Relaxed structures: Ti5Al2C3

Biaxial strain was applied to Ti5Al2C3 in the (0001) plane. Positive strain is tensile. Indices refer to the conventional cell of the ordered crystal (R-3m). The atoms and the rest of the lattice relaxed, so that the only stress is the imposed one.

Ti5Al2C3 (R-3m), -1.5% biaxial strain in the (0001) plane, relaxed in r2SCAN (VASP):
{"group": "R-3m", "cell": {"a": 3.021, "c": 48.811}, "sites": [["Al", "6c", 0, 0, 0.4039], ["C", "3a", 0, 0, 0], ["C", "6c", 0, 0, 0.14], ["Ti", "3b", 0, 0, 0.5], ["Ti", "6c", 0, 0, 0.2157], ["Ti", "6c", 0, 0, 0.3096]]}

Ti5Al2C3 (R-3m), -1.5% biaxial strain in the (0001) plane, relaxed in PBEsol (VASP):
{"group": "R-3m", "cell": {"a": 3.001, "c": 48.529}, "sites": [["Al", "6c", 0, 0, 0.4039], ["C", "3a", 0, 0, 0], ["C", "6c", 0, 0, 0.1401], ["Ti", "3b", 0, 0, 0.5], ["Ti", "6c", 0, 0, 0.2155], ["Ti", "6c", 0, 0, 0.3096]]}

Ti5Al2C3 (R-3m), +1.5% biaxial strain in the (0001) plane, relaxed in r2SCAN (VASP):
{"group": "R-3m", "cell": {"a": 3.113, "c": 48.179}, "sites": [["Al", "6c", 0, 0, 0.4039], ["C", "3a", 0, 0, 0], ["C", "6c", 0, 0, 0.1399], ["Ti", "3b", 0, 0, 0.5], ["Ti", "6c", 0, 0, 0.2155], ["Ti", "6c", 0, 0, 0.3097]]}

Ti5Al2C3 (R-3m), +1.5% biaxial strain in the (0001) plane, relaxed in PBEsol (VASP):
{"group": "R-3m", "cell": {"a": 3.092, "c": 47.848}, "sites": [["Al", "6c", 0, 0, 0.4039], ["C", "3a", 0, 0, 0], ["C", "6c", 0, 0, 0.14], ["Ti", "3b", 0, 0, 0.5], ["Ti", "6c", 0, 0, 0.2153], ["Ti", "6c", 0, 0, 0.3098]]}

Ti5Al2C3 (R-3m), +3% biaxial strain in the (0001) plane, relaxed in r2SCAN (VASP):
{"group": "R-3m", "cell": {"a": 3.159, "c": 47.869}, "sites": [["Al", "6c", 0, 0, 0.4039], ["C", "3a", 0, 0, 0], ["C", "6c", 0, 0, 0.1398], ["Ti", "3b", 0, 0, 0.5], ["Ti", "6c", 0, 0, 0.2154], ["Ti", "6c", 0, 0, 0.3098]]}

Ti5Al2C3 (R-3m), +3% biaxial strain in the (0001) plane, relaxed in PBEsol (VASP):
{"group": "R-3m", "cell": {"a": 3.138, "c": 47.519}, "sites": [["Al", "6c", 0, 0, 0.404], ["C", "3a", 0, 0, 0], ["C", "6c", 0, 0, 0.1399], ["Ti", "3b", 0, 0, 0.5], ["Ti", "6c", 0, 0, 0.2152], ["Ti", "6c", 0, 0, 0.3099]]}

Ti5Al2C3 (R-3m), +3% biaxial strain in the (0001) plane, other dimensions held, relaxed in r2SCAN (VASP):
{"group": "R-3m", "cell": {"a": 3.159, "c": 48.492}, "sites": [["Al", "6c", 0, 0, 0.4039], ["C", "3a", 0, 0, 0], ["C", "6c", 0, 0, 0.14], ["Ti", "3b", 0, 0, 0.5], ["Ti", "6c", 0, 0, 0.2151], ["Ti", "6c", 0, 0, 0.3099]]}

Ti5Al2C3 (R-3m), +3% biaxial strain in the (0001) plane, other dimensions held, relaxed in PBEsol (VASP):
{"group": "R-3m", "cell": {"a": 3.138, "c": 48.182}, "sites": [["Al", "6c", 0, 0, 0.404], ["C", "3a", 0, 0, 0], ["C", "6c", 0, 0, 0.1401], ["Ti", "3b", 0, 0, 0.5], ["Ti", "6c", 0, 0, 0.2148], ["Ti", "6c", 0, 0, 0.31]]}
